Relaxed structures: SrZn2Ge2

In SrZn2Ge2, every Sr atom was replaced by Ca, Ba or La. Each began in the structure of SrZn2Ge2, and the atoms and the lattice relaxed within its symmetry.

SrZn2Ge2 (C2/m), relaxed in r2SCAN:
{"group": "C2/m", "cell": {"a": 6.243, "b": 6.172, "c": 6.053, "beta": 119.88}, "sites": [["Ge", "4i", 0.0922, 0.5, 0.2431], ["Sr", "2a", 0, 0, 0], ["Zn", "4h", 0, 0.2236, 0.5]]}

SrZn2Ge2 (C2/m), relaxed in PBEsol:
{"group": "C2/m", "cell": {"a": 6.192, "b": 6.134, "c": 6.0, "beta": 119.89}, "sites": [["Ge", "4i", 0.0905, 0.5, 0.2439], ["Sr", "2a", 0, 0, 0], ["Zn", "4h", 0, 0.2214, 0.5]]}

CaZn2Ge2 (C2/m), relaxed in PBEsol:
{"group": "C2/m", "cell": {"a": 6.018, "b": 6.033, "c": 5.934, "beta": 119.34}, "sites": [["Ca", "2a", 0, 0, 0], ["Ge", "4i", 0.0803, 0.5, 0.2388], ["Zn", "4h", 0, 0.216, 0.5]]}

BaZn2Ge2 (Fmmm), relaxed in r2SCAN:
{"group": "Fmmm", "cell": {"a": 6.428, "b": 6.429, "c": 10.457}, "sites": [["Ba", "4a", 0, 0, 0], ["Ge", "8i", 0, 0, 0.3762], ["Zn", "8f", 0.25, 0.25, 0.25]]}

BaZn2Ge2 (started in Fmmm), relaxed in PBEsol (doubtful: it relaxed to a cell whose proportions differ from the given one's by over 8%):
{"group": "I4/mmm", "cell": {"a": 4.503, "c": 10.321}, "sites": [["Ba", "2a", 0, 0, 0], ["Ge", "4e", 0, 0, 0.3761], ["Zn", "4d", 0, 0.5, 0.25]]}

LaZn2Ge2 (C2/m), relaxed in PBEsol:
{"group": "C2/m", "cell": {"a": 5.872, "b": 5.869, "c": 6.302, "beta": 117.52}, "sites": [["Ge", "4i", 0.1163, 0.5, 0.2329], ["La", "2a", 0, 0, 0], ["Zn", "4h", 0, 0.249, 0.5]]}

CaZn2Ge2 (C2/m), held on the lattice of SrZn2Ge2, relaxed in r2SCAN:
{"group": "C2/m", "cell": {"a": 6.242, "b": 6.173, "c": 6.052, "beta": 119.88}, "sites": [["Ca", "2a", 0, 0, 0], ["Ge", "4i", 0.082, 0.5, 0.2401], ["Zn", "4h", 0, 0.2169, 0.5]]}

CaZn2Ge2 (C2/m), held on the lattice of SrZn2Ge2, relaxed in PBEsol:
{"group": "C2/m", "cell": {"a": 6.191, "b": 6.134, "c": 6.0, "beta": 119.89}, "sites": [["Ca", "2a", 0, 0, 0], ["Ge", "4i", 0.0809, 0.5, 0.2412], ["Zn", "4h", 0, 0.2151, 0.5]]}
